Relaxed structures: TaMoS2Se2

In TaMoS2Se2, every Mo atom was replaced by Hf, W or Re. Each began in the structure of TaMoS2Se2, and the atoms and the lattice relaxed within its symmetry.

TaMoS2Se2 (P-6m2), relaxed in rev-vdW-DF2 (VASP):
{"group": "P-6m2", "cell": {"a": 3.311, "c": 12.558}, "sites": [["Mo", "1e", "2/3", "1/3", 0], ["S", "2i", "2/3", "1/3", 0.3749], ["Se", "2h", "1/3", "2/3", 0.1331], ["Ta", "1d", "1/3", "2/3", 0.5]]}

TaWS2Se2 (P-6m2), relaxed in rev-vdW-DF2 (VASP):
{"group": "P-6m2", "cell": {"a": 3.311, "c": 12.588}, "sites": [["S", "2i", "2/3", "1/3", 0.3752], ["Se", "2h", "1/3", "2/3", 0.1337], ["Ta", "1d", "1/3", "2/3", 0.5], ["W", "1e", "2/3", "1/3", 0]]}

TaReS2Se2 (P-6m2), spin-polarized, unstable to distortion according to a learned potential, relaxed in rev-vdW-DF2 (VASP):
{"group": "P-6m2", "cell": {"a": 3.328, "c": 12.093}, "sites": [["Re", "1e", "2/3", "1/3", 0], ["S", "2i", "2/3", "1/3", 0.3708], ["Se", "2h", "1/3", "2/3", 0.1355], ["Ta", "1d", "1/3", "2/3", 0.5]]}

TaHfS2Se2 (P-6m2), held on the lattice of TaMoS2Se2, relaxed in rev-vdW-DF2 (VASP):
{"group": "P-6m2", "cell": {"a": 3.311, "c": 12.561}, "sites": [["Hf", "1e", "2/3", "1/3", 0], ["S", "2i", "2/3", "1/3", 0.3753], ["Se", "2h", "1/3", "2/3", 0.143], ["Ta", "1d", "1/3", "2/3", 0.5]]}
